Relaxed structures: CuInO2

One point defect at a time was put into CuInO2: O vacancy; Cu vacancy; In vacancy. The perfect cell has 28 atoms. Its lattice was held, and the atoms relaxed.

A neutral O vacancy in CuInO2 (R-3m), 28-atom cell, relaxed in PBEsol (VASP):
{"group": "R3", "cell": {"a": 8.759, "c": 17.306}, "sites": [["Cu", "3a", 0, 0, 0.0237], ["Cu", "9b", 0.0382, 0.8101, 0.6664], ["Cu", "9b", 0.1457, 0.4407, 0.9976], ["In", "3a", 0, 0, 0.5001], ["In", "9b", 0.0472, 0.8137, 0.1562], ["In", "9b", 0.1456, 0.4305, 0.506], ["O", "3a", 0, 0, 0.9084], ["O", "9b", 0.0383, 0.8014, 0.5604], ["O", "9b", 0.0459, 0.8166, 0.7725], ["O", "9b", 0.1386, 0.4328, 0.1034], ["O", "9b", 0.1478, 0.4356, 0.8916]]}

A neutral Cu vacancy in CuInO2 (R-3m), 28-atom cell, relaxed in PBEsol (VASP):
{"group": "R-3", "cell": {"a": 8.759, "c": 17.306}, "sites": [["Cu", "18f", 0.036, 0.8082, 0.6662], ["In", "3b", 0, 0, 0.5], ["In", "18f", 0.0483, 0.815, 0.1628], ["O", "6c", 0, 0, 0.106], ["O", "18f", 0.0395, 0.8045, 0.5612], ["O", "18f", 0.0474, 0.8076, 0.7707]]}

A neutral In vacancy in CuInO2 (R-3m), 28-atom cell, spin-polarized, relaxed in PBEsol (VASP):
{"group": "R-3", "cell": {"a": 8.759, "c": 17.306}, "sites": [["Cu", "3b", 0, 0, 0.5], ["Cu", "18f", 0.0582, 0.7929, 0.1679], ["In", "18f", 0.0511, 0.808, 0.6675], ["O", "6c", 0, 0, 0.3942], ["O", "18f", 0.0483, 0.8103, 0.2709], ["O", "18f", 0.0549, 0.7864, 0.0665]]}
